Relaxed structures: InAlO3

One point defect at a time was put into InAlO3: In vacancy; Al-on-In antisite; O interstitial. The perfect cell has 40 atoms. Its lattice was held, and the atoms relaxed.

A neutral Al-on-In antisite in InAlO3 (R32), 40-atom cell, relaxed in PBEsol (VASP):
{"group": "R3", "cell": {"a": 10.384, "c": 13.609}, "sites": [["Al", "3a", 0, 0, 0.1047], ["Al", "3a", 0, 0, 0.5997], ["Al", "3a", 0, 0, 0.8982], ["Al", "9b", 0.002, 0.4984, 0.1054], ["Al", "9b", 0.1696, 0.8285, 0.2314], ["In", "3a", 0, 0, 0.3887], ["In", "9b", 0.0003, 0.4985, 0.6065], ["In", "9b", 0.0075, 0.5069, 0.3894], ["O", "9b", 0.0008, 0.3662, 0.0028], ["O", "9b", 0.0029, 0.1603, 0.5033], ["O", "9b", 0.0039, 0.6701, 0.4995], ["O", "9b", 0.0043, 0.17, 0.1681], ["O", "9b", 0.0331, 0.8279, 0.3344], ["O", "9b", 0.1368, 0.1354, 0.0011], ["O", "9b", 0.1682, 0.0034, 0.8349], ["O", "9b", 0.176, 0.1478, 0.6594]]}

A neutral O interstitial in InAlO3 (R32), 40-atom cell, relaxed in PBEsol (VASP):
{"group": "C2", "cell": {"a": 10.875, "b": 10.384, "c": 7.518, "beta": 93.66}, "sites": [["Al", "4c", 0.104, 0.4997, 0.3962], ["Al", "4c", 0.1042, 0.9968, 0.3991], ["Al", "4c", 0.1446, 0.2473, 0.1028], ["Al", "4c", 0.163, 0.7552, 0.1215], ["In", "4c", 0.1067, 0.9988, 0.8915], ["In", "4c", 0.1104, 0.4962, 0.8908], ["In", "4c", 0.14, 0.7477, 0.6189], ["In", "4c", 0.1409, 0.2464, 0.5947], ["O", "2a", 0, 0.165, 0], ["O", "2b", 0, 0.3639, 0.5], ["O", "2b", 0, 0.8609, 0.5], ["O", "4c", 0.0165, 0.6706, 0.097], ["O", "4c", 0.0662, 0.0644, 0.6343], ["O", "4c", 0.0695, 0.5626, 0.6317], ["O", "4c", 0.0836, 0.4137, 0.1659], ["O", "4c", 0.0912, 0.9187, 0.1719], ["O", "4c", 0.1653, 0.163, 0.3267], ["O", "4c", 0.1734, 0.6657, 0.3458], ["O", "4c", 0.1743, 0.3119, 0.8566], ["O", "4c", 0.1864, 0.8181, 0.8746], ["O", "4c", 0.2494, 0.6138, 0.0029], ["O", "4c", 0.2494, 0.916, 0.5061]]}
